Monoclinic Sn5Si3 from first principles

Sn5Si3 was modelled from Ge5Si3 (Pm; itself made from Ge by substitution) by replacing Ge by Sn.

How was it computed?
Structure relaxed by r2SCAN in a DFT program. Relaxed separately: the machine-learned potential MACE-MPA-0.

Computing times, on virtual CPUs of a shared Intel Xeon server
Method | k-points | One run
r2SCAN | 6×9×5 | 7 min on 4 CPUs
r2SCAN+SOC | 6×9×5 | 9.1 min on 4 CPUs
HSE06 | 6×9×5 | 2.3 min on 12 CPUs
MACE-MPA-0 | n/a | under 1 s on 1 CPU
One run is the wall time to compute the 8-atom cell from scratch, at fixed geometry with those k-points, plus any analysis of its bands, orbitals and charges, which differs between methods.

Where are the atoms?
The crystal is monoclinic (Pm). Its primitive cell in fractional coordinates:
a, b, c = 7.151, 4.327, 7.517 Å; α, β, γ = 90°, 89.99°, 90°
Si 0.5638 0.5 0.8384
Si 0.5611 0 0.3279
Si 0.0612 0.5 0.1683
Sn 0.9278 0.5 0.8508
Sn 0.4594 0 0.6653
Sn 0.0664 0 0.6649
Sn 0.9292 0 0.3176
Sn 0.431 0.5 0.1668

What does the calculation predict?
Property | Method and value
Formation energy (eV/atom) | r2SCAN gives 0.150, MACE-MPA-0 gives 0.127
Volume per atom (Å³) | r2SCAN gives 29.07, MACE-MPA-0 gives 29.12
Bulk modulus (GPa) | MACE-MPA-0 gives 57
Highest TO phonon at Γ (cm⁻¹) | r2SCAN gives 346, MACE-MPA-0 gives 297

It has no band gap in r2SCAN. The tight-binding model GFN1-xTB has no result, as it relaxes the crystal to another structure.

What is known of its stability?
At 0 K, r2SCAN finds no imaginary vibration at the zone centre. In r2SCAN it is unstable against its elements.